Relaxed structures: Ga6AlSb7

In Ga6AlSb7, every Sb atom was replaced by N, As or Bi. Each began in the structure of Ga6AlSb7, and the atoms and the lattice relaxed within its symmetry.

Ga6AlSb7 (R3m), relaxed in r2SCAN (our DFT code):
{"group": "R3m", "cell": {"a": 4.342, "c": 74.417}, "sites": [["Al", "3a", 0, 0, 0.5714], ["Ga", "3a", 0, 0, 0.0001], ["Ga", "3a", 0, 0, 0.1427], ["Ga", "3a", 0, 0, 0.286], ["Ga", "3a", 0, 0, 0.4285], ["Ga", "3a", 0, 0, 0.7143], ["Ga", "3a", 0, 0, 0.8569], ["Sb", "3a", 0, 0, 0.0358], ["Sb", "3a", 0, 0, 0.1784], ["Sb", "3a", 0, 0, 0.3216], ["Sb", "3a", 0, 0, 0.4642], ["Sb", "3a", 0, 0, 0.6073], ["Sb", "3a", 0, 0, 0.75], ["Sb", "3a", 0, 0, 0.8927]]}

Ga6AlSb7 (R3m), relaxed in PBEsol (our DFT code):
{"group": "R3m", "cell": {"a": 4.327, "c": 74.143}, "sites": [["Al", "3a", 0, 0, 0.5714], ["Ga", "3a", 0, 0, 0.0001], ["Ga", "3a", 0, 0, 0.1427], ["Ga", "3a", 0, 0, 0.286], ["Ga", "3a", 0, 0, 0.4285], ["Ga", "3a", 0, 0, 0.7143], ["Ga", "3a", 0, 0, 0.8569], ["Sb", "3a", 0, 0, 0.0358], ["Sb", "3a", 0, 0, 0.1784], ["Sb", "3a", 0, 0, 0.3216], ["Sb", "3a", 0, 0, 0.4642], ["Sb", "3a", 0, 0, 0.6074], ["Sb", "3a", 0, 0, 0.75], ["Sb", "3a", 0, 0, 0.8927]]}

Ga6AlSb7 (R3m), relaxed in LDA (CP2K):
{"group": "R3m", "cell": {"a": 4.289, "c": 73.488}, "sites": [["Al", "3a", 0, 0, 0.5714], ["Ga", "3a", 0, 0, 0.0001], ["Ga", "3a", 0, 0, 0.1427], ["Ga", "3a", 0, 0, 0.286], ["Ga", "3a", 0, 0, 0.4285], ["Ga", "3a", 0, 0, 0.7143], ["Ga", "3a", 0, 0, 0.8569], ["Sb", "3a", 0, 0, 0.0358], ["Sb", "3a", 0, 0, 0.1784], ["Sb", "3a", 0, 0, 0.3216], ["Sb", "3a", 0, 0, 0.4642], ["Sb", "3a", 0, 0, 0.6074], ["Sb", "3a", 0, 0, 0.75], ["Sb", "3a", 0, 0, 0.8927]]}

Ga6AlN7 (R3m), relaxed in r2SCAN (our DFT code):
{"group": "R3m", "cell": {"a": 3.168, "c": 54.321}, "sites": [["Al", "3a", 0, 0, 0.4286], ["Ga", "3a", 0, 0, 0.0004], ["Ga", "3a", 0, 0, 0.1421], ["Ga", "3a", 0, 0, 0.2859], ["Ga", "3a", 0, 0, 0.5713], ["Ga", "3a", 0, 0, 0.7149], ["Ga", "3a", 0, 0, 0.8568], ["N", "3a", 0, 0, 0.106], ["N", "3a", 0, 0, 0.25], ["N", "3a", 0, 0, 0.3939], ["N", "3a", 0, 0, 0.5355], ["N", "3a", 0, 0, 0.6791], ["N", "3a", 0, 0, 0.8209], ["N", "3a", 0, 0, 0.9646]]}

Ga6AlN7 (R3m), relaxed in PBEsol (our DFT code):
{"group": "R3m", "cell": {"a": 3.169, "c": 54.33}, "sites": [["Al", "3a", 0, 0, 0.5714], ["Ga", "3a", 0, 0, 0.1432], ["Ga", "3a", 0, 0, 0.2851], ["Ga", "3a", 0, 0, 0.4287], ["Ga", "3a", 0, 0, 0.7141], ["Ga", "3a", 0, 0, 0.8579], ["Ga", "3a", 0, 0, 0.9996], ["N", "3a", 0, 0, 0.0354], ["N", "3a", 0, 0, 0.1791], ["N", "3a", 0, 0, 0.3209], ["N", "3a", 0, 0, 0.4645], ["N", "3a", 0, 0, 0.6062], ["N", "3a", 0, 0, 0.75], ["N", "3a", 0, 0, 0.8939]]}

Ga6AlAs7 (R3m), relaxed in r2SCAN (our DFT code):
{"group": "R3m", "cell": {"a": 4.009, "c": 68.702}, "sites": [["Al", "3a", 0, 0, 0.5713], ["As", "3a", 0, 0, 0.0357], ["As", "3a", 0, 0, 0.1785], ["As", "3a", 0, 0, 0.3215], ["As", "3a", 0, 0, 0.4643], ["As", "3a", 0, 0, 0.6071], ["As", "3a", 0, 0, 0.75], ["As", "3a", 0, 0, 0.8929], ["Ga", "3a", 0, 0, 0], ["Ga", "3a", 0, 0, 0.1428], ["Ga", "3a", 0, 0, 0.2858], ["Ga", "3a", 0, 0, 0.4286], ["Ga", "3a", 0, 0, 0.7143], ["Ga", "3a", 0, 0, 0.8571]]}

Ga6AlBi7 (R3m), relaxed in PBEsol (our DFT code):
{"group": "R3m", "cell": {"a": 4.485, "c": 76.636}, "sites": [["Al", "3a", 0, 0, 0.4286], ["Bi", "3a", 0, 0, 0.1072], ["Bi", "3a", 0, 0, 0.25], ["Bi", "3a", 0, 0, 0.3926], ["Bi", "3a", 0, 0, 0.5357], ["Bi", "3a", 0, 0, 0.6784], ["Bi", "3a", 0, 0, 0.8215], ["Bi", "3a", 0, 0, 0.9642], ["Ga", "3a", 0, 0, 0.1431], ["Ga", "3a", 0, 0, 0.2857], ["Ga", "3a", 0, 0, 0.5715], ["Ga", "3a", 0, 0, 0.7141], ["Ga", "3a", 0, 0, 0.8573], ["Ga", "3a", 0, 0, 0]]}

Ga6AlBi7 (R3m), relaxed in LDA (CP2K):
{"group": "R3m", "cell": {"a": 4.429, "c": 75.683}, "sites": [["Al", "3a", 0, 0, 0.4287], ["Bi", "3a", 0, 0, 0.1072], ["Bi", "3a", 0, 0, 0.25], ["Bi", "3a", 0, 0, 0.3927], ["Bi", "3a", 0, 0, 0.5357], ["Bi", "3a", 0, 0, 0.6784], ["Bi", "3a", 0, 0, 0.8215], ["Bi", "3a", 0, 0, 0.9642], ["Ga", "3a", 0, 0, 0], ["Ga", "3a", 0, 0, 0.143], ["Ga", "3a", 0, 0, 0.2857], ["Ga", "3a", 0, 0, 0.5715], ["Ga", "3a", 0, 0, 0.7142], ["Ga", "3a", 0, 0, 0.8572]]}

Ga6AlBi7 (R3m), held on the lattice of Ga6AlSb7, relaxed in r2SCAN (our DFT code):
{"group": "R3m", "cell": {"a": 4.344, "c": 74.35}, "sites": [["Al", "3a", 0, 0, 0.4287], ["Bi", "3a", 0, 0, 0.1072], ["Bi", "3a", 0, 0, 0.25], ["Bi", "3a", 0, 0, 0.3927], ["Bi", "3a", 0, 0, 0.5357], ["Bi", "3a", 0, 0, 0.6784], ["Bi", "3a", 0, 0, 0.8215], ["Bi", "3a", 0, 0, 0.9642], ["Ga", "3a", 0, 0, 0.143], ["Ga", "3a", 0, 0, 0.2857], ["Ga", "3a", 0, 0, 0.5715], ["Ga", "3a", 0, 0, 0.7141], ["Ga", "3a", 0, 0, 0.8572], ["Ga", "3a", 0, 0, 0]]}

Ga6AlBi7 (R3m), held on the lattice of Ga6AlSb7, relaxed in PBEsol (our DFT code):
{"group": "R3m", "cell": {"a": 4.331, "c": 74.046}, "sites": [["Al", "3a", 0, 0, 0.4286], ["Bi", "3a", 0, 0, 0.1073], ["Bi", "3a", 0, 0, 0.25], ["Bi", "3a", 0, 0, 0.3927], ["Bi", "3a", 0, 0, 0.5357], ["Bi", "3a", 0, 0, 0.6784], ["Bi", "3a", 0, 0, 0.8215], ["Bi", "3a", 0, 0, 0.9642], ["Ga", "3a", 0, 0, 0.1431], ["Ga", "3a", 0, 0, 0.2857], ["Ga", "3a", 0, 0, 0.5715], ["Ga", "3a", 0, 0, 0.7141], ["Ga", "3a", 0, 0, 0.8573], ["Ga", "3a", 0, 0, 0]]}
